Relaxed structures: Na2LiF3

In Na2LiF3, one Li atom in 4 was replaced by Mg or Mn. All runs used one cell of 24 atoms, in which the atoms and the lattice relaxed.

Na2LiF3 (P-3m1), relaxed in PBE (Quantum ESPRESSO):
{"group": "P-3m1", "cell": {"a": 3.182, "c": 7.876}, "sites": [["F", "1b", 0, 0, 0.5], ["F", "2d", "1/3", "2/3", 0.1436], ["Li", "1a", 0, 0, 0], ["Na", "2d", "1/3", "2/3", 0.6781]]}

Mg substituting for Li in Na2LiF3 (P-3m1), 1 in 4, relaxed in PBE (Quantum ESPRESSO):
{"group": "P-3m1", "cell": {"a": 6.469, "c": 8.137}, "sites": [["F", "1b", 0, 0, 0.5], ["F", "2d", "1/3", "2/3", 0.1333], ["F", "3f", 0, 0.5, 0.5], ["F", "6i", 0.1567, 0.3134, 0.8631], ["Li", "3e", 0, 0.5, 0], ["Mg", "1a", 0, 0, 0], ["Na", "2d", "1/3", "2/3", 0.6748], ["Na", "6i", 0.1687, 0.3375, 0.3302]]}

Mn substituting for Li in Na2LiF3 (P-3m1), 1 in 4, spin-polarized, relaxed in PBE (Quantum ESPRESSO):
{"group": "P-3m1", "cell": {"a": 6.52, "c": 7.931}, "sites": [["F", "1b", 0, 0, 0.5], ["F", "2d", "1/3", "2/3", 0.1532], ["F", "3f", 0, 0.5, 0.5], ["F", "6i", 0.1761, 0.3522, 0.8632], ["Li", "3e", 0, 0.5, 0], ["Mn", "1a", 0, 0, 0], ["Na", "2d", "1/3", "2/3", 0.6736], ["Na", "6i", 0.1672, 0.3344, 0.3249]]}
